Relaxed structures: YSc2In2N5

The amount of Si in YSc2In2N5 was varied, by putting it in place of one N atom (next to 2 In and 4 Sc) in cells of 50, 20 and 10 atoms. In each cell the atoms and the lattice relaxed.

Si substituting for N (next to 2 In and 4 Sc) in YSc2In2N5 (Immm), 4% Si, spin-polarized, relaxed in PBE:
50
Lattice="-4.7529 -6.6811 0 2.3828 -5.0153 -8.3254 2.3828 -5.0153 8.3254" pbc="T T T"
N -2.233 -10.049 -6.564
In 0.008 -10.027 -6.628
In 0.028 -6.702 -6.596
N 2.384 -6.687 -6.566
Sc 2.393 -8.361 -4.948
Sc -2.104 -8.34 -4.932
Sc 2.375 -5.012 -4.948
N -0.011 -11.702 -4.836
N 0.026 -8.353 -4.836
N 0.048 -5.088 -4.835
N 2.384 -6.687 -3.479
N -2.351 -10.032 -3.404
Sc -0.055 -13.367 -3.338
Sc 0.008 -10.027 -3.279
Sc 0.07 -6.688 -3.338
Sc -0.003 -3.495 -3.252
In -2.39 -8.324 -1.77
In -2.347 -11.704 -1.749
N 0.033 -11.675 -1.745
N -0.018 -8.379 -1.745
In 2.362 -8.351 -1.749
N -0.02 -5.022 -1.747
N 2.384 -6.687 -0.25
N 2.369 -13.329 -0.067
N -2.354 -6.725 -0.067
Y -0.028 -13.358 0.047
N -2.394 -10.05 0.012
Y 0.008 -10.027 0.008
N 2.409 -10.005 0.012
Y -4.709 -6.69 0.014
Y 0.043 -6.697 0.047
Y -0.042 -3.333 0.014
In -2.383 -11.501 1.637
In 2.398 -8.554 1.637
In -2.395 -8.337 1.729
N 0.118 -11.677 1.77
N -0.103 -8.378 1.77
N -0.134 -4.99 1.761
Si 2.384 -6.687 3.206
Sc 0.008 -10.027 3.385
Sc -0.264 -6.699 3.393
N -2.415 -9.951 3.491
N -0.002 -11.691 4.882
N 0.017 -8.363 4.882
N -0.017 -5.007 4.922
Sc -2.365 -11.544 5.074
N -2.348 -10.016 6.578
In 0.008 -10.027 6.601
In 0.023 -6.715 6.556
N 2.384 -6.687 6.589

Si substituting for N (next to 2 In and 4 Sc) in YSc2In2N5 (Immm), 10% Si, spin-polarized, relaxed in PBE:
20
Lattice="-4.8426 3.3541 0 4.8551 3.3719 0 2.4213 -1.677 -8.4926" pbc="T T T"
N 0.003 1.682 -8.478
Y 2.469 1.686 -8.428
Y 7.235 1.695 -8.428
In 0.021 0.042 -6.964
In -0.015 3.321 -6.964
N 2.424 0.004 -6.727
N 2.431 3.367 -6.705
Si 4.852 1.69 -5.158
Sc -2.147 1.639 -5.027
Sc 2.153 1.724 -5.027
N 0.003 1.681 -4.764
N 2.431 3.367 -3.523
N -2.418 3.359 -3.405
Sc 0.047 0.092 -3.218
Sc -0.041 3.271 -3.218
In 2.496 1.723 -1.84
In 2.365 5.012 -1.84
N 0.003 1.681 -1.725
N 0.009 5.044 -1.739
N 2.431 3.367 -0.241

Si substituting for N (next to 2 In and 4 Sc) in YSc2In2N5 (Immm), 20% Si, relaxed in PBE:
10
Lattice="0.0057 -3.2284 -0.0005 -5.6941 0.009 0.1274 3.0561 1.6085 -8.395" pbc="T T T"
Y -2.211 -1.624 -8.028
In 0.615 -0.025 -7.023
N -2.925 -0.002 -6.506
Si -0.275 -1.612 -5.061
Sc -3.026 -1.594 -4.87
N -3.146 0.016 -3.307
Sc 0.492 -0.005 -2.903
In -2.339 -1.627 -1.793
N -0.057 -1.624 -1.572
N -2.954 -0.053 -0.213
